Relaxed structures: KLaRu2Se6

In KLaRu2Se6, every Ru atom was replaced by Nb or Hf. Each began in the structure of KLaRu2Se6, and the atoms and the lattice relaxed within its symmetry.

KLaHf2Se6 (P4/mmm), held on the lattice of KLaRu2Se6, relaxed in PBE (VASP):
{"group": "P4/mmm", "cell": {"a": 4.881, "c": 10.166}, "sites": [["Hf", "2g", 0, 0, 0.2437], ["K", "1c", 0.5, 0.5, 0], ["La", "1d", 0.5, 0.5, 0.5], ["Se", "1a", 0, 0, 0], ["Se", "1b", 0, 0, 0.5], ["Se", "4i", 0, 0.5, 0.2843]]}
